Relaxed structures from a DFT study of interstitial P in BaTiO3 (P4mm)

They can include metastable forms and reference structures, such as a clean host or a free molecule. Learned potentials proposed many of the starting structures, and made any amorphous part.

A periodic cell (Ba12O36PTi12, charge +4, net moment 1 μB), relaxed in DD-RSH-CAM:
61
Lattice="-3.972 -7.944 -4.1134 3.972 -7.944 4.1134 -7.944 3.972 4.1134" pbc="T T T"
P -3.963 -7.935 -2.151
Ti -6.066 -5.858 -2.176
O -7.886 -6.041 -2.022
O -2.067 -4.025 -2.037
O -3.959 -9.556 -1.885
O -5.588 -7.933 -1.883
O -2.336 -7.939 -1.883
O -3.959 -6.317 -1.864
Ba -7.968 -3.977 -0.075
Ba -3.966 -11.872 -0.002
Ba -7.902 -7.938 -0.029
Ba -0.047 -7.934 -0.038
Ba -3.968 -4.015 -0.011
O -5.926 -9.903 0.143
O -9.952 -5.942 0.15
O -1.954 -13.92 0.183
O -1.977 -9.945 0.227
O -5.97 -5.944 0.218
O -1.97 -5.935 0.232
O -5.934 -2.015 0.158
O -1.95 -1.973 0.184
Ba -3.944 -7.898 0.547
Ti -5.951 -9.906 1.909
Ti -9.828 -6.066 1.908
Ti -5.956 -1.971 1.923
Ti -9.831 -1.879 1.91
Ti -1.946 -9.946 1.986
Ti -1.862 -5.958 2.005
Ti -5.935 -5.859 1.992
Ti -2.081 -2.091 1.951
O -1.918 -11.972 2.141
O 0.024 -9.966 2.122
O -5.983 -7.988 2.147
O -8.023 -5.891 2.115
O 0.022 -5.932 2.107
O -5.96 -3.944 2.138
O -1.897 -3.908 2.137
O 1.909 -3.926 2.076
O -7.996 -2.03 2.078
O -3.921 -1.939 2.104
O -5.951 -0.021 2.066
O -3.951 -9.957 2.154
O -1.928 -7.942 2.169
O -4.008 -5.912 2.179
Ba -7.966 -7.984 4.011
Ba 0.041 -7.959 4.041
Ba -3.971 -3.975 4.02
Ba -7.953 0.04 4.015
Ba -3.965 -7.939 4.081
O -6.041 -5.992 4.199
O -1.923 -5.975 4.186
O -6.004 -1.935 4.184
O -6.009 -9.979 4.274
Ti -5.994 -1.975 5.937
Ti -6.064 -5.967 5.951
Ti -2 -6.015 5.953
O -3.954 -6.04 6.072
O -6.032 -3.981 6.068
O -1.931 -4.022 6.123
O -4.025 -1.946 6.105
Ba -3.992 -4.005 7.539

A periodic cell (Ba12O36PTi12, charge +3), relaxed in DD-RSH-CAM:
61
Lattice="-3.972 -7.944 -4.1134 3.972 -7.944 4.1134 -7.944 3.972 4.1134" pbc="T T T"
Ba -3.988 -7.953 -4.075
Ti -5.923 -5.914 -2.217
O -3.994 -9.94 -1.997
O -3.897 -6.052 -2.045
O -1.948 -8.051 -1.91
Ti -1.921 -5.968 -1.857
Ba -3.906 -7.953 -0.035
Ba 0.015 -7.983 0.022
Ba -3.931 -3.986 -0.013
Ba -0.02 -3.929 -0.011
O -1.978 -13.889 0.125
Ba 0.007 -11.897 0.1
O -1.978 -6.009 0.061
O -1.974 -2.009 0.103
O -2.009 -10.014 0.245
O -9.929 -5.979 0.203
O -5.895 -6.049 0.248
Ba -7.72 -4.22 0.246
O -5.938 -2.049 0.184
Ti -6.628 -9.261 1.43
Ti 1.845 -5.855 1.921
Ti -1.972 -1.875 1.936
Ti -1.834 -9.926 2.032
Ti -9.945 -5.951 1.988
Ti -5.925 -5.956 2.034
Ti -2.028 -5.888 2.011
Ti -5.93 -2.064 1.965
O 0.021 -9.992 2.134
O 1.977 -8.007 2.106
O -3.913 -5.994 2.15
O -0.032 -6.006 2.118
O -1.992 -4.085 2.08
O 1.925 -4.005 2.132
O -4.013 -1.969 2.1
O -9.879 -0.164 2.087
O -1.991 -0.039 2.057
O -5.996 0.055 2.053
O -3.96 1.951 2.062
O -1.899 -12.035 2.172
O -2.016 -8.081 2.16
O -5.893 -7.866 2.236
O -7.897 -6.026 2.171
O -5.903 -3.998 2.174
O -7.918 -2.057 2.162
O -5.739 -12 2.361
O -3.913 -10.248 2.382
P -5.373 -10.553 2.706
Ba -4.172 0.183 3.8
O -2.067 -1.935 3.999
Ba 0.021 -7.953 4.061
Ba -4.009 -3.977 4.051
Ba 0.015 -3.96 4.072
O -5.703 -10.243 4.169
Ba -3.95 -7.968 4.164
O -1.99 -5.916 4.221
O -5.996 -1.946 4.245
O -5.91 -5.972 4.304
Ti -1.995 -6.049 6.002
Ti -5.891 -5.846 6.103
O -3.917 -5.907 6.22
O -4.134 -1.983 6.215

A periodic cell (Ba12O36PTi12, charge +2, net moment 1 μB), relaxed in DD-RSH-CAM:
61
Lattice="-3.972 -7.944 -4.1134 3.972 -7.944 4.1134 -7.944 3.972 4.1134" pbc="T T T"
O -3.499 -5.874 -2.439
Ti -6.195 -5.915 -2.201
O -2.059 -11.768 -2.103
O -3.969 -9.842 -2.057
O -5.933 -7.856 -2.011
O -1.898 -7.973 -1.862
O -1.919 -3.86 -1.709
Ti -1.657 -6.225 -1.521
Ba -0.424 -11.613 -0.188
O -5.983 -9.895 0.019
Ba -4.043 -7.95 0.024
O -9.969 -5.841 0.03
Ba -7.892 -3.967 -0.035
Ba -4.004 -3.945 -0.005
Ba 0.015 -3.917 0.044
O -2.024 -13.845 0.113
Ba 0.094 -8.08 0.134
O -5.918 -5.954 0.1
O -2.081 -9.826 0.224
O -2.004 -5.985 0.222
O -5.989 -1.996 0.159
O -2.031 -1.928 0.192
Ti -6.092 -9.83 1.831
Ti -10.029 -5.925 1.818
Ti -6.009 -5.891 1.914
Ti 1.886 -10.056 1.998
Ti -2.123 -9.85 2.023
O -7.937 -5.937 2.009
Ti -5.902 -1.89 1.968
Ti -2.034 -1.941 1.978
O -1.975 -11.969 2.124
O -3.972 -9.921 2.109
O 0.016 -9.937 2.146
O -5.971 -8.013 2.06
O 1.964 -7.866 2.102
O -3.947 -5.978 2.131
O -0.009 -5.928 2.118
O -5.937 -4.059 2.119
O -1.997 -3.956 2.126
O -3.98 -1.971 2.116
O -5.97 -0.059 2.094
O -4.001 1.996 2.071
O -1.992 -7.947 2.185
Ti -2.03 -5.907 2.168
O -7.857 -2.063 2.239
O -6.045 -10.43 3.789
Ba 3.786 -7.986 4.027
Ba -3.927 -7.859 4.09
Ba -0.032 -7.938 4.068
O -2.005 -5.979 4.137
Ba -4.057 -3.964 4.069
Ba -0.058 -3.903 4.054
Ba -4.027 0.044 4.059
O -5.986 -1.979 4.247
O -6.004 -6.06 4.296
P -6.401 -9.295 4.752
Ti -2.113 -5.824 6.042
O -2.011 -4.046 5.983
Ti -6.025 -2.041 6.042
O -4.007 -1.924 6.143
O -3.938 -5.937 6.189

A periodic cell (Ba12O36PTi12, charge +1), relaxed in DD-RSH-CAM:
61
Lattice="-3.972 -7.944 -4.1134 3.972 -7.944 4.1134 -7.944 3.972 4.1134" pbc="T T T"
O -3.554 -5.901 -2.384
Ti -6.166 -5.911 -2.204
O -2.056 -11.799 -2.096
O -3.963 -9.856 -2.05
O -5.933 -7.852 -2.003
O -7.955 -5.95 -2.041
O -1.877 -8.016 -1.881
O -1.915 -3.806 -1.701
Ti -1.652 -6.254 -1.553
Ba -0.375 -11.637 -0.17
O -5.983 -9.894 0.025
Ba -4.045 -7.947 0.004
O -9.966 -5.863 0.043
Ba -7.915 -3.958 -0.045
Ba -3.995 -3.947 -0.035
Ba 0.011 -3.914 0.036
O -2.034 -13.844 0.109
Ba 0.096 -8.068 0.132
O -5.909 -5.939 0.09
O -2.082 -9.826 0.223
O -2.056 -5.938 0.242
O -5.996 -1.989 0.162
O -2.036 -1.919 0.204
Ti -10.017 -5.939 1.829
Ti -6.1 -9.817 1.863
Ti -5.995 -5.885 1.907
Ti 1.891 -10.03 1.998
Ti -2.122 -9.85 2.015
O -5.968 -7.994 2.03
O -7.928 -5.95 2.007
Ti -2.041 -1.96 1.992
Ti -5.912 -1.897 1.969
O -1.988 -11.949 2.119
O -3.973 -9.907 2.112
O 0.003 -9.916 2.147
O 1.961 -7.855 2.112
O -3.971 -5.978 2.145
Ti -2.033 -5.921 2.12
O -0.021 -5.924 2.11
O -5.929 -4.048 2.11
O -2.003 -3.942 2.138
O -3.976 -1.967 2.121
O -5.967 -0.055 2.098
O -1.997 -7.938 2.174
O -7.819 -2.079 2.295
O -6.079 -10.485 3.732
Ba 3.786 -7.984 4.043
Ba -3.959 -7.859 4.092
Ba -0.035 -7.932 4.07
O -2.007 -5.999 4.146
Ba -4.045 -3.962 4.071
Ba -0.062 -3.904 4.055
Ba -4.016 0.047 4.055
O -6.006 -6.018 4.289
O -5.972 -1.978 4.25
P -6.367 -9.351 4.795
Ti -2.106 -5.836 6.021
O -1.995 -4.064 5.953
Ti -6.015 -2.02 6.04
O -4.019 -1.913 6.13
O -3.94 -5.926 6.189

A periodic cell (Ba12O36PTi12, net moment 1 μB), relaxed in DD-RSH-CAM:
61
Lattice="-3.972 -7.944 -4.1134 3.972 -7.944 4.1134 -7.944 3.972 4.1134" pbc="T T T"
Ti -5.939 -6.032 -2.194
O -5.944 -7.894 -2.002
O -7.896 -5.966 -2.027
O -3.932 -5.948 -1.949
O -1.971 -8.071 -1.831
Ti -1.976 -5.838 -1.815
O -1.981 -3.819 -1.501
Ba -0.168 -11.856 -0.119
Ba -3.966 -7.95 -0.063
Ba -7.751 -4.13 -0.035
Ba -4.037 -3.945 0.031
Ba -0.19 -0.164 -0.042
O -1.942 -13.925 0.123
O -1.973 -9.972 0.119
O -5.926 -5.999 0.15
O -1.994 -5.994 0.133
O -9.898 -5.887 0.12
O -6.012 -2.009 0.167
O -2.053 -1.9 0.191
Ti -6.004 -9.852 1.701
Ti -2.063 -9.987 1.908
Ti -5.938 -5.959 1.949
Ti -9.944 -5.86 1.948
Ti 1.876 -10.003 2.006
O -3.942 -9.93 1.952
O -5.965 -8.049 1.988
Ti -1.923 -6.008 1.982
Ti -2.038 -2.079 1.988
Ti -5.991 -1.911 1.979
O -1.971 -11.892 2.092
O 0 -9.929 2.114
O -1.97 -7.935 2.092
O 1.976 -7.94 2.101
O -7.921 -6.025 2.086
O -3.986 -6 2.116
O -0.047 -5.98 2.078
O -5.983 -4.085 2.123
O 1.973 -4.082 2.063
O -2.007 -3.987 2.067
O -4.009 -2.019 2.116
O 0.008 -2.017 2.066
O -5.948 -0.071 2.1
O -7.986 -1.991 2.186
P -5.951 -10.251 4.043
Ba -3.807 -7.847 4.042
Ba 0.023 -4.01 4.026
O -1.977 -2.01 4.004
Ba -4.012 0.039 4.022
Ba -0.011 -7.955 4.081
Ba -7.921 -4.032 4.096
Ba -4.033 -4.036 4.05
Ba -7.876 0.051 4.141
O -1.944 -5.957 4.199
O -5.998 -2.03 4.184
O -5.967 -6.064 4.318
O -5.955 -8.86 4.736
Ti -2.009 -5.829 6.043
Ti -5.913 -2.008 5.983
O -3.976 -2.018 6.01
O -1.957 -4.01 6.072
O -3.877 -5.963 6.209

A periodic cell (Ba12O36PTi12, charge -1), relaxed in DD-RSH-CAM:
61
Lattice="-3.972 -7.944 -4.1134 3.972 -7.944 4.1134 -7.944 3.972 4.1134" pbc="T T T"
Ti -5.929 -6.025 -2.182
O -5.95 -7.891 -1.984
O -7.905 -5.958 -2.022
O -1.966 -8.063 -1.862
O -3.965 -5.933 -1.922
Ti -1.979 -5.812 -1.849
O -1.977 -3.802 -1.429
Ba -0.156 -11.918 -0.144
Ba -3.979 -7.953 -0.075
Ba -7.778 -4.103 -0.038
Ba -4.045 -3.933 0.039
Ba -0.17 -0.149 -0.037
O -1.947 -13.939 0.132
O -1.927 -9.979 0.055
O -2.001 -6.007 0.132
O -9.9 -5.905 0.118
O -5.928 -6.002 0.154
O -6.009 -2.006 0.188
O -2.063 -1.879 0.222
Ti -5.981 -9.895 1.761
O -3.879 -9.936 1.837
Ti -2.05 -9.992 1.857
Ti 1.879 -9.997 2.016
O -5.967 -8.06 2.004
Ti -5.944 -5.967 1.952
Ti -1.93 -6.015 1.954
Ti -9.943 -5.858 1.957
O 1.958 -4.095 2.047
Ti -2.044 -2.068 2.014
Ti -6.001 -1.905 2.003
O -1.968 -11.891 2.082
O 0.016 -9.937 2.106
O -1.96 -7.954 2.071
O 1.968 -7.951 2.099
O -7.922 -6.034 2.083
O -3.998 -6.013 2.122
O -0.078 -5.986 2.079
O -5.982 -4.093 2.128
O -2.014 -3.989 2.067
O -4.009 -2.015 2.136
O 0.019 -2.019 2.072
O -5.945 -0.052 2.101
O -7.969 -1.978 2.208
P -5.939 -10.169 4.05
Ba -3.813 -7.902 4.013
Ba -4.023 -4.046 4.049
Ba 0.022 -4.023 4.02
O -1.981 -2.025 4.015
Ba -3.995 0.04 4.027
Ba -0.006 -7.955 4.081
Ba -7.914 -4.03 4.089
O -6.031 -2.035 4.148
O -1.955 -5.961 4.218
Ba -7.877 0.058 4.156
O -5.96 -6.055 4.327
O -5.951 -8.757 4.803
O -4.044 -2.027 5.92
Ti -5.899 -2.015 5.959
Ti -2.004 -5.857 6.054
O -1.96 -3.997 6.115
O -3.869 -5.968 6.218

A periodic cell (Ba12O36PTi12, charge +5), relaxed in r2SCAN:
61
Lattice="-3.972 -7.944 -4.1134 3.972 -7.944 4.1134 -7.944 3.972 4.1134" pbc="T T T"
Ti -2.102 -5.849 -2.17
O -5.89 -7.936 -2.074
Ti -6 -6.065 -2.13
O -2.04 -8.076 -1.961
O -4.013 -5.863 -2.014
Ba -4.007 -7.963 -0.094
O -9.926 -5.87 -0.053
Ba -0.083 -11.874 -0.031
O -2.028 -5.985 -0.032
Ba -4 -3.974 -0.039
O -2.016 -1.952 0.008
O -5.975 -5.973 0.135
O -5.759 -1.853 0.102
O -1.997 -13.808 0.162
O -5.895 -9.883 0.178
Ba -8.007 -4.005 0.347
O -2.748 -10.336 0.589
O -4.936 -11.676 1.799
P -3.559 -10.989 1.763
O 0.089 -6.06 1.841
Ti -10.033 -5.965 1.752
Ti -2.13 -5.938 1.776
Ti -2.049 -1.985 1.828
O -2.071 -3.999 1.899
O 0.02 -9.942 1.999
Ti -6.08 -9.748 1.997
O -1.898 -7.876 2.039
Ti -6.018 -5.959 1.968
O -3.952 -6.011 2.029
O 0.004 -2.051 1.969
O -7.952 -5.987 2.138
O -5.895 -3.947 2.067
O -7.855 -1.979 2.061
Ti -5.962 -2.027 2.079
O -3.9 -1.941 2.086
O -5.945 0.015 2.091
O -3.936 1.843 2.116
O -5.97 -7.93 2.155
O -2.404 -11.828 2.359
Ti -1.682 -9.599 2.411
O -3.859 -9.745 2.584
Ba -0.128 -4.232 3.457
Ba -7.948 -3.969 4.029
Ba -3.896 -3.97 4.015
Ba -7.982 0.004 3.962
Ba 3.931 -7.899 4.092
Ba 0.135 -7.827 4.096
O -5.876 -2.011 4.072
Ba -3.94 -0.011 4.071
O -6.026 -9.986 4.203
Ba -3.993 -7.817 4.2
O -1.964 -5.961 4.226
O -5.924 -5.905 4.19
Ti -5.972 -1.996 5.916
Ti -5.831 -5.845 6.027
Ti -1.874 -6.127 6.055
O -5.9 -0.042 6.084
O -5.943 -7.955 6.155
O -3.91 -5.838 6.19
O -5.922 -3.958 6.165
O -3.914 -2.08 6.18

A periodic cell (Ba12O36PTi12, charge +3), relaxed in r2SCAN:
61
Lattice="-3.972 -7.944 -4.1134 3.972 -7.944 4.1134 -7.944 3.972 4.1134" pbc="T T T"
Ti -5.915 -5.931 -2.184
O -3.981 -9.951 -2.007
O -3.909 -6.037 -2.042
O -1.946 -8.028 -1.929
Ti -1.925 -5.971 -1.863
Ba -3.911 -7.968 -0.013
Ba 0.015 -7.986 0.036
Ba -3.932 -3.998 0.004
Ba -0.012 -3.951 0.005
Ba -0.021 -0.022 0.042
O -1.989 -13.896 0.109
Ba 0.007 -11.921 0.097
O -1.974 -6.006 0.058
O -1.973 -2.017 0.063
O -2 -10.001 0.201
O -5.897 -6.065 0.199
O -9.938 -5.97 0.156
Ba -7.734 -4.2 0.226
O -5.934 -2.04 0.152
Ti -6.649 -9.242 1.416
Ti 1.861 -5.893 1.95
Ti -1.974 -1.919 1.935
Ti -1.849 -9.935 2.041
Ti -9.938 -5.951 2.009
Ti -5.921 -5.954 2.046
Ti -5.933 -2.051 1.983
O 0.021 -9.989 2.13
O -2.016 -8.039 2.149
O 1.969 -7.996 2.108
O -3.926 -5.984 2.139
O -0.031 -6.002 2.114
Ti -2.02 -5.909 2.057
O -1.987 -4.045 2.082
O 1.959 -4.011 2.127
O -3.995 -1.979 2.095
O -9.883 -0.113 2.083
O -5.996 0.032 2.056
O -1.991 -0.033 2.07
O -3.97 1.972 2.065
O -1.92 -12.001 2.172
O -7.908 -6.045 2.158
O -5.908 -4.004 2.166
O -7.915 -2.046 2.157
O -5.764 -11.972 2.338
O -5.864 -7.875 2.258
O -3.925 -10.204 2.358
P -5.396 -10.515 2.696
Ba -4.168 0.179 3.825
O -2.033 -1.967 4.006
Ba 0.021 -7.956 4.081
Ba -4 -3.987 4.086
Ba 0.013 -3.967 4.095
O -5.723 -10.206 4.177
Ba -3.94 -7.964 4.172
O -1.987 -5.922 4.203
O -5.97 -1.964 4.221
O -5.922 -5.974 4.258
Ti -1.991 -6.04 6.048
Ti -5.905 -5.892 6.111
O -3.92 -5.913 6.215
O -4.115 -2.036 6.264
